Relaxed structures from a DFT study of In2O3 (Ia-3) with Ga on 1.56% of the In sites (4.8×10²⁰ cm⁻³); periodic array of neutral dopants, site beside 6 O, at the undoped r2SCAN lattice

They can include metastable forms, forms that only their symmetry keeps from distorting, and reference structures, such as a clean host or a free molecule. Many lattices were held, and may come from another functional.

A doped cell (1 Ga, 63 In and 96 O atoms), relaxed in r2SCAN on the undoped crystal's lattice:
160
Lattice="0 10.1568 10.1568 10.1568 0 10.1568 10.1568 10.1568 0" pbc="T T T"
Ga 0 0 0
In 5.078 5.078 0
O 8.82 8.867 0.866
O 6.056 6.512 1.336
O 3.732 4.108 1.423
In 7.279 5.088 2.535
In 7.999 10.134 2.5
In 5.08 7.62 2.882
In 10.166 12.675 2.863
O 6.432 9.19 3.643
O 4.108 1.423 3.732
O 6.052 3.657 3.735
O 3.735 6.052 3.657
O 9.193 8.73 3.711
O 11.505 11.12 3.666
O 1.423 3.732 4.108
O 6.501 6.419 4.109
O 8.733 11.495 4.08
In 5.078 0 5.078
In 7.62 2.882 5.08
In 0 5.078 5.078
In 5.076 5.076 5.076
In 10.157 5.078 5.078
In 2.535 7.279 5.088
In 7.617 7.962 5.068
In 5.078 10.157 5.078
In 10.154 10.158 5.073
In 12.699 12.352 5.081
O 8.732 6.42 6.044
O 11.574 8.813 6.046
O 6.504 11.497 6.044
O 6.512 1.336 6.056
O 3.657 3.735 6.052
O 9.19 3.643 6.432
O 4.109 6.501 6.419
O 6.044 8.732 6.42
O 11.123 11.579 6.423
O 9.188 13.808 6.417
O 6.419 4.109 6.501
O 11.497 6.044 6.504
O 1.336 6.056 6.512
O 8.811 9.187 6.489
O 13.896 11.126 6.505
In 5.088 2.535 7.279
In 10.154 7.615 7.271
In 2.882 5.08 7.62
In 7.962 5.068 7.617
In 17.45 10.148 7.639
In 7.271 10.154 7.615
In 12.35 10.156 7.616
In 7.961 15.233 7.614
In 10.134 2.5 7.999
In 5.068 7.617 7.962
In 15.233 7.614 7.961
In 10.157 12.697 7.964
O 11.495 4.08 8.733
O 6.42 6.044 8.732
O 3.711 9.193 8.73
O 13.891 9.191 8.735
O 8.814 11.122 8.732
O 11.5 14.267 8.739
O 8.867 0.866 8.82
O 9.187 6.489 8.811
O 11.122 8.732 8.814
O 6.046 11.574 8.813
O 16.234 11.58 8.818
O 14.27 13.81 8.816
O 9.193 16.648 8.809
O 0.866 8.82 8.867
O 8.73 3.711 9.193
O 3.643 6.432 9.19
O 13.808 6.417 9.188
O 6.489 8.811 9.187
O 16.648 8.809 9.193
O 11.582 11.5 9.192
O 8.735 13.891 9.191
In 2.5 7.999 10.134
In 7.639 17.45 10.148
In 12.675 2.863 10.166
In 5.078 5.078 10.157
In 10.158 5.073 10.154
In 7.615 7.271 10.154
In 12.697 7.964 10.157
In 5.073 10.154 10.158
In 10.157 10.157 10.157
In 15.24 10.16 10.155
In 7.616 12.35 10.156
In 17.814 12.314 10.18
In 12.699 13.042 10.159
In 10.155 15.24 10.16
O 11.579 6.423 11.123
O 8.732 8.814 11.122
O 3.666 11.505 11.12
O 13.825 11.502 11.126
O 6.505 13.896 11.126
O 16.671 13.882 11.123
O 11.583 16.603 11.12
O 19.447 11.493 11.447
O 11.12 3.666 11.505
O 6.044 6.504 11.497
O 4.08 8.733 11.495
O 14.267 8.739 11.5
O 9.192 11.582 11.5
O 11.126 13.825 11.502
O 11.447 19.447 11.493
O 8.813 6.046 11.574
O 11.5 9.192 11.582
O 6.423 11.123 11.579
O 16.603 11.12 11.583
O 13.894 14.269 11.582
O 8.818 16.234 11.58
In 10.156 7.616 12.35
In 10.18 17.814 12.314
In 5.081 12.699 12.352
In 15.245 12.697 12.351
In 12.352 5.081 12.699
In 2.863 10.166 12.675
In 7.964 10.157 12.697
In 13.042 10.159 12.699
In 12.351 15.245 12.697
In 17.431 15.233 12.694
In 10.159 12.699 13.042
In 15.225 17.778 13.035
O 6.417 9.188 13.808
O 11.502 11.126 13.825
O 8.816 14.27 13.81
O 18.977 14.258 13.801
O 13.894 16.205 13.813
O 11.126 6.505 13.896
O 9.191 8.735 13.891
O 14.269 11.582 13.894
O 16.205 13.813 13.894
O 11.123 16.671 13.882
O 13.81 8.816 14.27
O 8.739 11.5 14.267
O 11.582 13.894 14.269
O 16.656 16.578 14.261
O 13.801 18.977 14.258
In 7.614 7.961 15.233
In 10.16 10.155 15.24
In 12.697 12.351 15.245
In 17.778 13.035 15.225
In 15.237 15.237 15.237
In 12.694 17.431 15.233
O 11.58 8.818 16.234
O 13.813 13.894 16.205
O 18.891 16.582 16.205
O 8.809 9.193 16.648
O 11.12 11.583 16.603
O 14.261 16.656 16.578
O 16.205 18.891 16.582
O 13.882 11.123 16.671
O 16.578 14.261 16.656
In 15.233 12.694 17.431
In 10.148 7.639 17.45
In 12.314 10.18 17.814
In 13.035 15.225 17.778
O 16.582 16.205 18.891
O 14.258 13.801 18.977
O 11.493 11.447 19.447

A doped cell (1 Ga, 63 In and 96 O atoms), relaxed in r2SCAN on the undoped crystal's lattice:
160
Lattice="0 10.1568 10.1568 10.1568 0 10.1568 10.1568 10.1568 0" pbc="T T T"
In 5.076 5.076 0.001
O 8.735 8.817 0.97
O 6.046 6.5 1.34
O 3.734 4.106 1.425
In 7.275 5.078 2.541
In 7.956 10.157 2.539
In 5.076 7.618 2.882
In 10.158 12.694 2.883
O 4.11 1.425 3.738
O 3.741 6.044 3.66
O 9.181 8.722 3.744
O 6.419 9.186 3.658
O 11.501 11.127 3.657
O 6.054 3.659 3.762
O 1.431 3.736 4.111
O 6.507 6.425 4.099
O 8.735 11.496 4.109
In 5.078 0.007 5.082
In 7.635 2.915 5.115
In 0.003 5.077 5.078
In 5.115 5.095 5.104
In 10.131 5.095 5.103
In 2.541 7.273 5.076
In 7.613 7.943 5.098
In 10.157 10.151 5.078
In 12.706 12.357 5.086
O 3.694 3.741 6.05
O 6.501 11.501 6.047
O 6.505 1.363 6.053
O 8.638 6.36 6.139
O 11.571 8.81 6.052
O 4.113 6.505 6.421
O 6.043 8.74 6.417
O 11.127 11.581 6.42
O 9.189 13.812 6.422
O 9.156 3.74 6.479
O 1.348 6.047 6.502
O 11.492 6.055 6.501
O 8.815 9.174 6.502
O 13.897 11.132 6.509
O 6.506 4.172 6.574
In 5.109 2.56 7.279
In 10.132 7.594 7.284
In 2.891 5.078 7.618
Ga 7.952 5.078 7.618
In 7.273 10.154 7.615
In 12.349 10.152 7.616
In 17.43 10.16 7.62
In 7.962 15.235 7.618
In 10.132 2.563 7.951
In 5.109 7.597 7.956
In 15.233 7.618 7.961
In 10.158 12.694 7.963
O 8.815 0.983 8.733
O 11.492 4.101 8.734
O 6.506 5.984 8.661
O 3.74 9.182 8.726
O 13.887 9.184 8.735
O 8.813 11.123 8.732
O 11.504 14.267 8.733
O 9.156 6.417 8.756
O 0.97 8.733 8.815
O 11.11 8.719 8.817
O 6.047 11.573 8.814
O 16.199 11.573 8.818
O 14.27 13.808 8.814
O 9.189 16.658 8.814
O 8.638 3.797 9.096
O 3.694 6.416 9.186
O 13.81 6.417 9.186
O 6.505 8.794 9.182
O 16.658 8.813 9.188
O 11.579 11.495 9.189
O 8.735 13.891 9.19
In 5.115 5.062 10.131
In 10.131 5.062 10.132
In 7.635 7.242 10.12
In 2.549 7.957 10.149
In 17.77 12.37 10.137
In 10.157 0.005 10.157
In 12.692 2.879 10.158
In 12.69 7.956 10.156
In 5.078 10.15 10.153
In 10.154 10.153 10.157
In 15.233 10.154 10.16
In 7.617 12.349 10.158
In 12.698 13.04 10.159
In 10.16 15.236 10.157
In 7.618 17.43 10.158
O 11.568 6.413 11.113
O 8.73 8.802 11.113
O 3.657 11.497 11.128
O 13.808 11.497 11.126
O 6.501 13.891 11.134
O 16.664 13.888 11.136
O 11.588 16.578 11.124
O 11.114 3.656 11.491
O 6.054 6.498 11.473
O 4.11 8.731 11.497
O 14.262 8.729 11.497
O 9.187 11.577 11.504
O 19.338 11.592 11.491
O 11.124 13.812 11.502
O 8.815 6.037 11.568
O 11.497 9.186 11.58
O 6.419 11.122 11.579
O 16.576 11.128 11.577
O 13.898 14.269 11.575
O 8.817 16.204 11.579
O 11.501 19.343 11.578
In 10.153 7.613 12.344
In 5.082 12.698 12.363
In 15.233 12.696 12.353
In 10.158 17.776 12.352
In 12.351 5.082 12.691
In 2.883 10.157 12.696
In 7.962 10.157 12.696
In 13.037 10.157 12.696
In 12.351 15.231 12.7
In 17.432 15.236 12.694
In 10.153 12.701 13.048
In 15.239 17.772 13.029
O 6.419 9.192 13.813
O 11.497 11.128 13.811
O 8.815 14.277 13.823
O 18.974 14.267 13.813
O 13.891 16.207 13.81
O 11.124 6.502 13.889
O 9.187 8.736 13.888
O 14.262 11.584 13.895
O 16.203 13.814 13.895
O 11.114 16.658 13.9
O 13.808 8.817 14.266
O 8.73 11.512 14.278
O 11.568 13.901 14.279
O 16.658 16.58 14.258
O 13.814 18.973 14.264
In 7.617 7.965 15.233
In 10.154 10.161 15.235
In 15.233 10.159 15.232
In 12.69 12.358 15.236
In 17.775 13.04 15.234
In 15.233 15.237 15.234
In 12.692 17.435 15.234
O 11.579 8.818 16.203
O 13.81 13.897 16.206
O 18.891 16.579 16.201
O 11.11 11.594 16.575
O 14.262 16.66 16.577
O 16.204 18.897 16.578
O 8.813 9.191 16.66
O 13.887 11.13 16.657
O 16.576 14.268 16.658
In 10.158 7.619 17.429
In 15.233 12.696 17.431
In 12.349 10.162 17.776
In 13.033 15.235 17.774
O 16.576 16.203 18.89
O 14.262 13.81 18.972
O 11.571 11.504 19.34
